Computed properties of Hf3InN (Pmmm)

This crystal was built from Zr3InN (Pmmm) by replacing Zr by Hf.

Structure relaxed by r2SCAN in our DFT code. Relaxed separately: PBEsol (our DFT code).

Computing times, on virtual CPUs of a shared AMD EPYC server
Method | k-points | One run
r2SCAN (our DFT code) | 12×9×6 | 69 s on 1 CPU
PBEsol (our DFT code) | 12×9×6 | 43 s on 1 CPU
SCAN (VASP) | 12×9×6 | not given
mBEEF (VASP) | 12×9×6 | not given
HSE06 (our DFT code) | 10×7×5 | 56 s on 4 CPUs
One run is the wall time to compute the 5-atom cell from scratch, at fixed geometry with those k-points, plus any analysis of its bands, orbitals and charges, which differs between methods.

The plasma energy is the unscreened one, from the bands' slopes on the Fermi surface, which was sampled on a fine grid of its own, and not on the k-mesh. It is not the plasmon's energy, which is shifted by transitions between bands. Among metals that have been measured, Drude fits to optical data mostly come within 10% of such values for simple and noble metals. They are up to about 40% lower for transition metals and their compounds, and lower still for strongly correlated ones. The mean over directions is a root mean square. Spin-orbit coupling can matter with Hf: in tests on metals with 5d elements, it lowered the plasma energy by 5% typically and 17% at most. The product ρλ of resistivity and mean free path follows from the Fermi surface alone, which was sampled on a fine grid of its own, and not on the k-mesh. It assumes one mean free path λ for all electrons, and gives neither ρ nor λ by itself. The smaller it is, the less resistivity a thin film's or wire's surfaces add. As a guide to real films it is rough: among metals that have been measured, fits to resistivity against thickness match it for some, and are larger for most, at times tenfold. The mean over directions is a harmonic one. Spin-orbit coupling can matter with Hf: in tests on W and Pt, it raised ρλ by 10 to 25%.

The crystal is orthorhombic, Pmmm (No. 47), with a = 3.303 Å, b = 4.314 Å, c = 6.311 Å. Its sites are N 1e (0, 1/2, 0); Hf 1a (0, 0, 0), 2t (1/2, 1/2, 0.240); In 1c (0, 0, 1/2).

At 0 K, the machine-learned potential PET-OMAD-S finds no imaginary vibration in a supercell of 80 atoms.

Method | Formation energy (eV/atom) | Volume per atom (Å³) | Drude plasma energy (mean over directions), in eV | Resistivity times mean free path, ρλ (mean over directions), in 10⁻¹⁶ Ω m²
r2SCAN | −0.864 | 17.98 | 3.56 | 16.3
PBEsol | −0.862 | 17.57 | 3.47 | 15.6

It has no band gap in r2SCAN, and the states at the Fermi level are mainly Hf d. It has none in HSE06 either.